Relaxed structures: SrLa4Se5

Films of SrLa4Se5 were cut with (001), (100) or (110) faces. Each has the bulk's composition, and bare surfaces. Indices refer to the conventional cell of the ordered crystal (I4/mmm). On the cubic axes of the simpler crystal in which Sr and La aren't told apart, (001) is of the type {100}, (100) is of the type {110} and (110) is of the type {100}. The in-plane lattice was held at the bulk's, and all atoms relaxed.

The (001) surface of SrLa4Se5 (I4/mmm), 15.1 Å film, relaxed in r2SCAN:
10
Lattice="4.3288 0 0 0 4.3288 0 0 0 25.1539" pbc="T T F"
Se 0 0 6.218
La 2.164 2.164 6.583
La 0 0 9.345
Se 2.164 2.164 9.544
Se 0 0 12.577
Sr 2.164 2.164 12.577
Se 2.164 2.164 15.61
La 0 0 15.809
La 2.164 2.164 18.571
Se 0 0 18.936

The (001) surface of SrLa4Se5 (I4/mmm), 15.1 Å film, relaxed in PBEsol:
10
Lattice="4.2681 0 0 0 4.2681 0 0 0 25.1539" pbc="T T F"
Se 0 0 6.333
La 2.134 2.134 6.662
La 0 0 9.425
Se 2.134 2.134 9.585
Se 0 0 12.577
Sr 2.134 2.134 12.577
Se 2.134 2.134 15.569
La 0 0 15.729
La 2.134 2.134 18.492
Se 0 0 18.821

The (100) surface of SrLa4Se5 (I4/mmm), 8.5 Å film, relaxed in r2SCAN:
40
Lattice="30.7505 0 0 0 4.3288 0 0 0 19.4021" pbc="T T F"
Se 0 2.164 6.435
Se 6.106 2.164 6.43
Se 12.245 2.164 6.361
Se 18.506 2.164 6.361
Se 24.645 2.164 6.43
Sr 15.375 2.164 6.509
La 3.058 2.164 6.716
La 9.167 2.164 6.652
La 21.583 2.164 6.652
La 27.692 2.164 6.716
La 12.226 0 8.531
Se 15.375 0 8.515
La 18.524 0 8.531
Sr 0 0 8.591
La 6.147 0 8.626
Se 9.197 0 8.646
Se 21.553 0 8.646
La 24.604 0 8.626
Se 3.062 0 8.733
Se 27.688 0 8.733
Se 12.313 2.164 10.669
Se 18.438 2.164 10.669
Se 6.178 2.164 10.756
La 9.229 2.164 10.776
Sr 15.375 2.164 10.812
La 21.522 2.164 10.776
Se 24.573 2.164 10.756
Se 0 2.164 10.887
La 3.149 2.164 10.871
La 27.601 2.164 10.871
La 12.317 0 12.686
La 18.434 0 12.686
La 6.208 0 12.75
La 24.542 0 12.75
Sr 0 0 12.893
Se 3.13 0 13.041
Se 9.269 0 12.972
Se 15.375 0 12.968
Se 21.481 0 12.972
Se 27.62 0 13.041

The (100) surface of SrLa4Se5 (I4/mmm), 8.5 Å film, relaxed in PBEsol:
40
Lattice="30.2909 0 0 0 4.2681 0 0 0 19.4021" pbc="T T F"
Se 12.037 2.134 6.384
Se 18.254 2.134 6.384
Se 0 2.134 6.483
Se 6.014 2.134 6.462
Sr 15.145 2.134 6.527
Se 24.277 2.134 6.462
La 9.026 2.134 6.723
La 21.264 2.134 6.723
La 3.009 2.134 6.784
La 27.282 2.134 6.784
La 12.051 0 8.539
Se 15.145 0 8.513
La 18.24 0 8.539
Sr 0 0 8.637
La 6.05 0 8.633
La 24.241 0 8.633
Se 9.058 0 8.66
Se 21.232 0 8.66
Se 3.019 0 8.751
Se 27.272 0 8.751
Se 6.087 2.134 10.742
Se 12.127 2.134 10.651
Se 18.164 2.134 10.651
Se 24.204 2.134 10.742
La 9.095 2.134 10.77
Sr 15.145 2.134 10.765
La 21.195 2.134 10.77
Se 0 2.134 10.889
La 3.094 2.134 10.863
La 27.197 2.134 10.863
La 12.136 0 12.618
La 18.155 0 12.618
La 6.119 0 12.68
La 24.172 0 12.68
Sr 0 0 12.875
Se 9.132 0 12.94
Se 15.145 0 12.919
Se 21.159 0 12.94
Se 3.109 0 13.018
Se 27.182 0 13.018
